Relaxed structures: Ti3Nb2W2N7

The amount of Hf in Ti3Nb2W2N7 was varied, by putting it in place of one W atom (site 2 of 2) in cells of 56 and 28 atoms. In each cell the atoms and the lattice relaxed.

Ti3Nb2W2N7 (P3m1), relaxed in PBEsol:
{"group": "P3m1", "cell": {"a": 2.874, "c": 19.52}, "sites": [["N", "1c", "2/3", "1/3", 0.1452], ["N", "1c", "2/3", "1/3", 0.2895], ["N", "1c", "2/3", "1/3", 0.4263], ["N", "1c", "2/3", "1/3", 0.5695], ["N", "1c", "2/3", "1/3", 0.7152], ["N", "1c", "2/3", "1/3", 0.8578], ["N", "1c", "2/3", "1/3", 0.9963], ["Nb", "1a", 0, 0, 0.0734], ["Nb", "1a", 0, 0, 0.6424], ["Ti", "1a", 0, 0, 0.2153], ["Ti", "1a", 0, 0, 0.501], ["Ti", "1a", 0, 0, 0.7838], ["W", "1a", 0, 0, 0.358], ["W", "1a", 0, 0, 0.9263]]}

Ti3Nb2W2N7 (P3m1), relaxed in r2SCAN+D3(BJ)-ATM+SOC:
{"group": "P3m1", "cell": {"a": 2.883, "c": 19.615}, "sites": [["N", "1c", "2/3", "1/3", 0.1452], ["N", "1c", "2/3", "1/3", 0.29], ["N", "1c", "2/3", "1/3", 0.426], ["N", "1c", "2/3", "1/3", 0.5693], ["N", "1c", "2/3", "1/3", 0.7153], ["N", "1c", "2/3", "1/3", 0.8583], ["N", "1c", "2/3", "1/3", 0.9958], ["Nb", "1a", 0, 0, 0.0735], ["Nb", "1a", 0, 0, 0.6423], ["Ti", "1a", 0, 0, 0.2154], ["Ti", "1a", 0, 0, 0.5011], ["Ti", "1a", 0, 0, 0.7836], ["W", "1a", 0, 0, 0.3581], ["W", "1a", 0, 0, 0.9263]]}

Ti3Nb2W2N7 (P3m1), relaxed in HSE06:
{"group": "P3m1", "cell": {"a": 2.874, "c": 19.555}, "sites": [["N", "1c", "2/3", "1/3", 0.1449], ["N", "1c", "2/3", "1/3", 0.2903], ["N", "1c", "2/3", "1/3", 0.4258], ["N", "1c", "2/3", "1/3", 0.5694], ["N", "1c", "2/3", "1/3", 0.7151], ["N", "1c", "2/3", "1/3", 0.8587], ["N", "1c", "2/3", "1/3", 0.9956], ["Nb", "1a", 0, 0, 0.0736], ["Nb", "1a", 0, 0, 0.6422], ["Ti", "1a", 0, 0, 0.2152], ["Ti", "1a", 0, 0, 0.5013], ["Ti", "1a", 0, 0, 0.7833], ["W", "1a", 0, 0, 0.3581], ["W", "1a", 0, 0, 0.9263]]}

Ti3Nb2W2N7 (P3m1), relaxed in HSE03:
{"group": "P3m1", "cell": {"a": 2.876, "c": 19.558}, "sites": [["N", "1c", "2/3", "1/3", 0.1449], ["N", "1c", "2/3", "1/3", 0.2902], ["N", "1c", "2/3", "1/3", 0.4259], ["N", "1c", "2/3", "1/3", 0.5694], ["N", "1c", "2/3", "1/3", 0.7151], ["N", "1c", "2/3", "1/3", 0.8586], ["N", "1c", "2/3", "1/3", 0.9957], ["Nb", "1a", 0, 0, 0.0736], ["Nb", "1a", 0, 0, 0.6423], ["Ti", "1a", 0, 0, 0.2152], ["Ti", "1a", 0, 0, 0.5013], ["Ti", "1a", 0, 0, 0.7834], ["W", "1a", 0, 0, 0.3581], ["W", "1a", 0, 0, 0.9263]]}

Hf substituting for W (site 2 of 2) in Ti3Nb2W2N7 (P3m1), 12.5% Hf, relaxed in r2SCAN:
{"group": "P3m1", "cell": {"a": 5.798, "c": 19.64}, "sites": [["Hf", "1a", 0, 0, 0.9259], ["N", "1b", "1/3", "2/3", 0.1455], ["N", "1b", "1/3", "2/3", 0.2902], ["N", "1b", "1/3", "2/3", 0.4258], ["N", "1b", "1/3", "2/3", 0.5694], ["N", "1b", "1/3", "2/3", 0.7153], ["N", "1b", "1/3", "2/3", 0.8585], ["N", "1b", "1/3", "2/3", 0.9954], ["N", "3d", 0.3332, 0.1666, 0.5694], ["N", "3d", 0.3333, 0.1666, 0.2902], ["N", "3d", 0.3333, 0.1667, 0.4258], ["N", "3d", 0.3337, 0.1669, 0.715], ["N", "3d", 0.334, 0.167, 0.1456], ["N", "3d", 0.3394, 0.1697, 0.9978], ["N", "3d", 0.3407, 0.1704, 0.8561], ["Nb", "1a", 0, 0, 0.0736], ["Nb", "1a", 0, 0, 0.6422], ["Nb", "3d", 0.0003, 0.5001, 0.6423], ["Nb", "3d", 0.501, 0.0019, 0.0736], ["Ti", "1a", 0, 0, 0.2153], ["Ti", "1a", 0, 0, 0.5011], ["Ti", "1a", 0, 0, 0.7829], ["Ti", "3d", 0, 0.5, 0.5011], ["Ti", "3d", 0.0004, 0.5002, 0.2153], ["Ti", "3d", 0.5016, 0.0032, 0.7838], ["W", "1a", 0, 0, 0.358], ["W", "3d", 0.001, 0.5005, 0.9263], ["W", "3d", 0.5, 0, 0.3581]]}

Hf substituting for W (site 2 of 2) in Ti3Nb2W2N7 (P3m1), 12.5% Hf, relaxed in PBEsol:
{"group": "P3m1", "cell": {"a": 5.765, "c": 19.514}, "sites": [["Hf", "1a", 0, 0, 0.926], ["N", "1b", "1/3", "2/3", 0.1457], ["N", "1b", "1/3", "2/3", 0.2896], ["N", "1b", "1/3", "2/3", 0.4262], ["N", "1b", "1/3", "2/3", 0.5694], ["N", "1b", "1/3", "2/3", 0.715], ["N", "1b", "1/3", "2/3", 0.8581], ["N", "1b", "1/3", "2/3", 0.996], ["N", "3d", 0.3332, 0.1666, 0.5694], ["N", "3d", 0.3333, 0.1666, 0.2896], ["N", "3d", 0.3333, 0.1667, 0.4262], ["N", "3d", 0.3337, 0.1668, 0.7148], ["N", "3d", 0.334, 0.167, 0.1458], ["N", "3d", 0.3395, 0.1698, 0.9983], ["N", "3d", 0.341, 0.1705, 0.8558], ["Nb", "1a", 0, 0, 0.0736], ["Nb", "1a", 0, 0, 0.6422], ["Nb", "3d", 0.0003, 0.5001, 0.6423], ["Nb", "3d", 0.5009, 0.0017, 0.0737], ["Ti", "1a", 0, 0, 0.2154], ["Ti", "1a", 0, 0, 0.5008], ["Ti", "1a", 0, 0, 0.7831], ["Ti", "3d", 0, 0.5, 0.5009], ["Ti", "3d", 0.0004, 0.5002, 0.2154], ["Ti", "3d", 0.5014, 0.0028, 0.7838], ["W", "1a", 0, 0, 0.358], ["W", "3d", 0.0004, 0.5002, 0.9264], ["W", "3d", 0.5, 0, 0.358]]}

Hf substituting for W (site 2 of 2) in Ti3Nb2W2N7 (P3m1), 12.5% Hf, relaxed in r2SCAN+D3(BJ)-ATM+SOC:
{"group": "P3m1", "cell": {"a": 5.785, "c": 19.598}, "sites": [["Hf", "1a", 0, 0, 0.9259], ["N", "1b", "1/3", "2/3", 0.1456], ["N", "1b", "1/3", "2/3", 0.29], ["N", "1b", "1/3", "2/3", 0.4259], ["N", "1b", "1/3", "2/3", 0.5693], ["N", "1b", "1/3", "2/3", 0.7153], ["N", "1b", "1/3", "2/3", 0.8584], ["N", "1b", "1/3", "2/3", 0.9955], ["N", "3d", 0.3332, 0.1666, 0.5693], ["N", "3d", 0.3333, 0.1666, 0.29], ["N", "3d", 0.3333, 0.1667, 0.4259], ["N", "3d", 0.3337, 0.1669, 0.715], ["N", "3d", 0.334, 0.167, 0.1457], ["N", "3d", 0.3393, 0.1696, 0.9979], ["N", "3d", 0.3406, 0.1703, 0.856], ["Nb", "1a", 0, 0, 0.0736], ["Nb", "1a", 0, 0, 0.6422], ["Nb", "3d", 0.0003, 0.5001, 0.6423], ["Nb", "3d", 0.5009, 0.0018, 0.0737], ["Ti", "1a", 0, 0, 0.2153], ["Ti", "1a", 0, 0, 0.501], ["Ti", "1a", 0, 0, 0.783], ["Ti", "3d", 0, 0.5, 0.501], ["Ti", "3d", 0.0004, 0.5002, 0.2153], ["Ti", "3d", 0.5015, 0.0031, 0.7838], ["W", "1a", 0, 0, 0.358], ["W", "3d", 0.0009, 0.5005, 0.9263], ["W", "3d", 0.5, 0, 0.3581]]}

Hf substituting for W (site 2 of 2) in Ti3Nb2W2N7 (P3m1), 25% Hf, relaxed in r2SCAN:
28
Lattice="2.9076 0 0 -1.4538 2.5181 0 0 0 39.2835" pbc="T T T"
Nb 0 0 1.438
N 1.454 0.839 2.841
Ti 0 0 4.219
N 1.454 0.839 5.69
W 0 0 7.021
N 1.454 0.839 8.349
Ti 0 0 9.83
N 1.454 0.839 11.165
Nb 0 0 12.599
N 1.454 0.839 14.016
Ti 0 0 15.385
N 1.454 0.839 16.708
Hf 0 0 18.192
N 1.454 0.839 19.697
Nb 0 0 21.112
N 1.454 0.839 22.546
Ti 0 0 23.879
N 1.454 0.839 25.36
W 0 0 26.688
N 1.454 0.839 28.017
Ti 0 0 29.495
N 1.454 0.839 30.835
Nb 0 0 32.265
N 1.454 0.839 33.695
Ti 0 0 35.036
N 1.454 0.839 36.505
W 0 0 37.835
N 1.454 0.839 39.197

Hf substituting for W (site 2 of 2) in Ti3Nb2W2N7 (P3m1), 25% Hf, relaxed in PBEsol:
28
Lattice="2.8907 0 0 -1.4453 2.5034 0 0 0 39.0346" pbc="T T T"
Nb 0 0 1.425
N 1.445 0.834 2.823
Ti 0 0 4.19
N 1.445 0.834 5.637
W 0 0 6.971
N 1.445 0.834 8.301
Ti 0 0 9.758
N 1.445 0.834 11.089
Nb 0 0 12.512
N 1.445 0.834 13.914
Ti 0 0 15.283
N 1.445 0.834 16.599
Hf 0 0 18.077
N 1.445 0.834 19.584
Nb 0 0 20.984
N 1.445 0.834 22.407
Ti 0 0 23.737
N 1.445 0.834 25.194
W 0 0 26.524
N 1.445 0.834 27.855
Ti 0 0 29.309
N 1.445 0.834 30.645
Nb 0 0 32.064
N 1.445 0.834 33.482
Ti 0 0 34.82
N 1.445 0.834 36.262
W 0 0 37.596
N 1.445 0.834 38.96

Hf substituting for W (site 2 of 2) in Ti3Nb2W2N7 (P3m1), 25% Hf, relaxed in r2SCAN+D3(BJ)-ATM+SOC:
28
Lattice="2.9011 0 0 -1.4506 2.5124 0 0 0 39.1981" pbc="T T T"
Nb 0 0 1.436
N 1.451 0.837 2.837
Ti 0 0 4.212
N 1.451 0.837 5.673
W 0 0 7.006
N 1.451 0.837 8.334
Ti 0 0 9.806
N 1.451 0.837 11.14
Nb 0 0 12.571
N 1.451 0.837 13.986
Ti 0 0 15.352
N 1.451 0.837 16.673
Hf 0 0 18.152
N 1.451 0.837 19.653
Nb 0 0 21.066
N 1.451 0.837 22.497
Ti 0 0 23.829
N 1.451 0.837 25.3
W 0 0 26.63
N 1.451 0.837 27.96
Ti 0 0 29.429
N 1.451 0.837 30.766
Nb 0 0 32.193
N 1.451 0.837 33.622
Ti 0 0 34.96
N 1.451 0.837 36.423
W 0 0 37.753
N 1.451 0.837 39.114

Hf substituting for W (site 2 of 2) in Ti3Nb2W2N7 (P3m1), 25% Hf, relaxed in HSE06:
28
Lattice="2.8929 0 0 -1.4465 2.5054 0 0 0 39.0778" pbc="T T T"
Nb 0 0 1.433
N 1.446 0.835 2.822
Ti 0 0 4.198
N 1.446 0.835 5.662
W 0 0 6.986
N 1.446 0.835 8.307
Ti 0 0 9.781
N 1.446 0.835 11.114
Nb 0 0 12.534
N 1.446 0.835 13.943
Ti 0 0 15.303
N 1.446 0.835 16.614
Hf 0 0 18.094
N 1.446 0.835 19.596
Nb 0 0 21.001
N 1.446 0.835 22.422
Ti 0 0 23.751
N 1.446 0.835 25.228
W 0 0 26.548
N 1.446 0.835 27.869
Ti 0 0 29.343
N 1.446 0.835 30.674
Nb 0 0 32.094
N 1.446 0.835 33.515
Ti 0 0 34.847
N 1.446 0.835 36.319
W 0 0 37.638
N 1.446 0.835 38.991

Hf substituting for W (site 2 of 2) in Ti3Nb2W2N7 (P3m1), 25% Hf, relaxed in HSE03:
28
Lattice="2.8949 0 0 -1.4474 2.507 0 0 0 39.0884" pbc="T T T"
Nb 0 0 1.432
N 1.447 0.836 2.823
Ti 0 0 4.198
N 1.447 0.836 5.661
W 0 0 6.987
N 1.447 0.836 8.309
Ti 0 0 9.782
N 1.447 0.836 11.114
Nb 0 0 12.535
N 1.447 0.836 13.944
Ti 0 0 15.306
N 1.447 0.836 16.618
Hf 0 0 18.1
N 1.447 0.836 19.604
Nb 0 0 21.008
N 1.447 0.836 22.43
Ti 0 0 23.759
N 1.447 0.836 25.235
W 0 0 26.556
N 1.447 0.836 27.878
Ti 0 0 29.352
N 1.447 0.836 30.684
Nb 0 0 32.104
N 1.447 0.836 33.525
Ti 0 0 34.859
N 1.447 0.836 36.327
W 0 0 37.648
N 1.447 0.836 39.003
